Relaxed structures: TiSnPtSe6

In TiSnPtSe6, every Ti atom was replaced by Zr or Hf. Each began in the structure of TiSnPtSe6, and the atoms and the lattice relaxed within its symmetry.

ZrSnPtSe6 (P3m1), relaxed in r2SCAN+D3(BJ) (VASP):
{"group": "P3m1", "cell": {"a": 3.771, "c": 17.76}, "sites": [["Pt", "1a", 0, 0, 0.6669], ["Se", "1b", "1/3", "2/3", 0.0798], ["Se", "1b", "1/3", "2/3", 0.4318], ["Se", "1b", "1/3", "2/3", 0.7386], ["Se", "1c", "2/3", "1/3", 0.2524], ["Se", "1c", "2/3", "1/3", 0.5951], ["Se", "1c", "2/3", "1/3", 0.9023], ["Sn", "1a", 0, 0, 0.342], ["Zr", "1a", 0, 0, 0.9911]]}

HfSnPtSe6 (P3m1), held on the lattice of TiSnPtSe6, relaxed in r2SCAN+D3(BJ) (VASP):
{"group": "P3m1", "cell": {"a": 3.705, "c": 17.599}, "sites": [["Hf", "1a", 0, 0, 0.9919], ["Pt", "1a", 0, 0, 0.6669], ["Se", "1b", "1/3", "2/3", 0.081], ["Se", "1b", "1/3", "2/3", 0.4325], ["Se", "1b", "1/3", "2/3", 0.741], ["Se", "1c", "2/3", "1/3", 0.2497], ["Se", "1c", "2/3", "1/3", 0.5929], ["Se", "1c", "2/3", "1/3", 0.9029], ["Sn", "1a", 0, 0, 0.341]]}

HfSnPtSe6 (P3m1), held on the lattice of TiSnPtSe6, relaxed in rev-vdW-DF2 (VASP):
{"group": "P3m1", "cell": {"a": 3.733, "c": 17.176}, "sites": [["Hf", "1a", 0, 0, 0.9911], ["Pt", "1a", 0, 0, 0.6659], ["Se", "1b", "1/3", "2/3", 0.0828], ["Se", "1b", "1/3", "2/3", 0.4388], ["Se", "1b", "1/3", "2/3", 0.7421], ["Se", "1c", "2/3", "1/3", 0.248], ["Se", "1c", "2/3", "1/3", 0.5896], ["Se", "1c", "2/3", "1/3", 0.8988], ["Sn", "1a", 0, 0, 0.343]]}
